Relaxed structures: In4AlAs2Sb3

Films of In4AlAs2Sb3 with (010) faces were cut to different thicknesses. Each has the bulk's composition, and bare surfaces. Indices refer to the conventional cell of the ordered crystal (Cm). The in-plane lattice was held at the bulk's, and all atoms relaxed.

The (010) surface of In4AlAs2Sb3 (Cm), 4.5 Å film, relaxed in PBEsol (VASP):
20
Lattice="13.2514 0.0001 0 -2.9472 10.4578 0 0 0 15.2262" pbc="T T F"
Sb -1.266 9.817 5.982
Sb 3.151 3.671 6.116
Sb 9.065 1.348 6.206
As 10.444 5.636 6.265
As 4.772 7.883 6.423
In 3.498 1.107 7.225
In -1.031 7.303 7.235
In 10.858 3.255 7.283
In 4.92 5.446 7.413
Al 6.374 9.438 7.41
In 13.02 0.217 7.813
Al 1.221 4.209 7.816
In 2.759 8.484 7.944
In 7.069 2.074 7.992
In 8.65 6.336 8.002
As -0.381 2.654 8.803
As 5.292 0.407 8.961
Sb 0.966 6.577 9.02
Sb 8.303 8.9 9.11
Sb 6.833 4.589 9.244

The (010) surface of In4AlAs2Sb3 (Cm), 6.7 Å film, relaxed in PBEsol (VASP):
30
Lattice="13.2514 0.0001 0 -2.9472 10.4578 0 0 0 17.4524" pbc="T T F"
Sb -1.571 9.952 6.132
Sb 8.85 1.449 6.173
Sb 2.775 3.739 6.26
As 10.305 5.659 6.295
As 4.45 8.035 6.329
In 3.519 1.114 6.936
In 4.854 5.515 6.935
In -1.011 7.31 6.893
In 10.93 3.197 6.958
Al 6.328 9.42 7.012
In 0.272 0.032 8.726
As 5.352 0.438 8.726
In 7.617 1.869 8.726
As -0.422 2.626 8.726
Al 1.68 4.008 8.726
Sb 6.849 4.623 8.726
In 9.272 6.091 8.726
Sb 1.013 6.621 8.726
In 3.288 8.373 8.726
Sb 8.272 8.792 8.726
Al 6.328 9.42 10.44
In 3.519 1.114 10.516
In 10.93 3.197 10.495
In 4.854 5.515 10.518
In -1.011 7.31 10.56
As 4.45 8.035 11.123
Sb 2.775 3.739 11.192
As 10.305 5.659 11.157
Sb 8.85 1.449 11.28
Sb -1.571 9.952 11.32

The (010) surface of In4AlAs2Sb3 (Cm), 8.9 Å film, relaxed in PBEsol (VASP):
40
Lattice="13.2514 0.0001 0 -2.9472 10.4578 0 0 0 19.6786" pbc="T T F"
Sb 8.892 1.443 6.09
Sb -1.554 9.946 6.083
Sb 2.801 3.712 6.215
As 10.316 5.679 6.289
As 4.432 8.027 6.334
In -1.062 7.347 7.033
In 3.442 1.117 7.101
In 10.847 3.235 7.093
In 4.786 5.527 7.061
Al 6.252 9.454 7.1
In 0.109 0.082 8.543
In 7.472 1.921 8.496
Al 1.566 4.043 8.568
In 9.114 6.195 8.585
In 3.188 8.377 8.651
As 5.3 0.439 8.825
As -0.498 2.668 8.808
Sb 6.774 4.646 8.804
Sb 0.938 6.637 8.841
Sb 8.148 8.853 8.847
Sb 9.037 1.408 10.837
Sb 2.996 3.624 10.831
As 10.452 5.668 10.854
As 4.654 7.897 10.871
Sb -1.325 9.875 10.875
In 11.288 3.148 11.028
In 3.962 0.967 11.094
In 5.261 5.311 11.135
Al 6.718 9.272 11.11
In -0.627 7.15 11.183
In 12.886 0.298 12.617
In 7.037 2.118 12.646
Al 1.1 4.225 12.578
In 8.594 6.346 12.578
In 2.747 8.463 12.585
As -0.72 2.799 13.344
As 5.164 0.45 13.39
Sb 7.954 8.941 13.464
Sb 6.545 4.718 13.596
Sb 0.793 6.671 13.588
